FeBiSbTe4 (R3m)

The starting structure is that of MnBi2Te4 (R-3m), with Mn replaced by Fe and half of the Bi replaced by Sb in one ordered arrangement.

Method
We optimised the atoms and lattice with plane-wave rev-vdW-DF2 in VASP, keeping the symmetry.

Computing times, on virtual CPUs of a shared server
Method | k-points | One run
rev-vdW-DF2 (VASP) | 11×11×11 | 4.5 min on 16 CPUs
One run is the wall time to compute the 7-atom cell from scratch, at fixed geometry with those k-points, plus any analysis of its bands, orbitals and charges, which differs between methods.

The density of states is a broadened average over interpolated bands, and can be 20% or more from the value at the Fermi level itself. The spins were started parallel, and another order may lie lower. The k-mesh alone can make changes of about 3% in the density of states, so its trend here is hardly resolved.

Structure
The crystal is trigonal (R3m). Its primitive cell in POSCAR format:
FeBiSbTe4
1.0
-4.2196 0 0
2.1098 -3.6543 0
2.1098 1.2181 13.5394
Fe Sb Te Bi
1 1 4 1
Direct
0.9981 0.9991 0.9972
0.1586 0.5793 0.7379
0.7396 0.8698 0.6093
0.2659 0.133 0.3989
0.4011 0.7006 0.1017
0.5939 0.297 0.8909
0.8428 0.4214 0.2641

Properties
Method | Formation energy (eV/atom) | Spin moment per atom (μB) | Volume per atom (Å³) | Density of states at E_F (states/eV per atom)
rev-vdW-DF2 | −0.005 | 0.54 | 29.82 | 0.77

It has no band gap in rev-vdW-DF2, and the states at the Fermi level are mainly Fe d.